HfAu2Al (P63/mmc)

HfAu2Al was derived from ZrAu2Al (P63/mmc) by replacing Zr by Hf.

Method
Structure relaxed by r2SCAN in our DFT code. Relaxed separately: the hybrid HSE06 (our DFT code), PBEsol (our DFT code) and the machine-learned potential PET-OMat-S.

Computing times, on virtual CPUs of a shared AMD EPYC server
Method | k-points | One run
r2SCAN (our DFT code) | 10×10×4 | 62 s on 1 CPU
r2SCAN (VASP) | 10×10×4 | not given
PBEsol (our DFT code) | 10×10×4 | 34 s on 1 CPU
r2SCAN+SOC (our DFT code) | 10×10×4 | 73 s on 2 CPUs
HSE06 (our DFT code) | 8×8×3 | 42 s on 6 CPUs
HSEsol (our DFT code) | 8×8×3 | 41 s on 6 CPUs
PET-OMat-S | n/a | under 1 s on 1 CPU
One run is the wall time to compute the 8-atom cell from scratch, at fixed geometry with those k-points, plus any analysis of its bands, orbitals and charges, which differs between methods.

HSE06 tends to make a metal's bands too wide and its moments too large, so a GGA is often nearer to measurement. The density of states is a broadened average over interpolated bands, and can be 20% or more from the value at the Fermi level itself.

Structure
The crystal is hexagonal (P63/mmc). Its primitive cell in POSCAR format:
HfAu2Al
1.0
4.4102 0 0
-2.2051 3.8193 0
0 0 8.6441
Al Hf Au
2 2 4
Direct
0 0 0
0 0 0.5
0.3333 0.6667 0.25
0.6667 0.3333 0.75
0.3333 0.6667 0.5895
0.6667 0.3333 0.4105
0.6667 0.3333 0.0895
0.3333 0.6667 0.9105

Properties
Property | r2SCAN | HSE06 | PBEsol | PET-OMat-S
Formation energy (eV/atom) | −0.524 | −0.525 | −0.534 | −0.509
Volume per atom (Å³) | 18.20 | 18.24 | 17.93 | 18.52
Bulk modulus (GPa) | n/a | n/a | 158 | 138
Density of states at E_F (states/eV per atom) | 0.44 | 0.32 | 0.44 | n/a
Shear modulus (GPa) | n/a | n/a | 56 | 49
Debye temperature from elasticity (K) | n/a | n/a | 258 | 241
Highest phonon at Γ (cm⁻¹) | n/a | n/a | 293 | 269

It has no band gap in r2SCAN. It has none in HSE06 or HSEsol either. VdW-DF2 in the program VASP disagrees on the volume per atom, giving 20.10 Å³.

Stability
At 0 K, PBEsol finds an imaginary vibration in a supercell of 256 atoms, which may only come from too few k-points.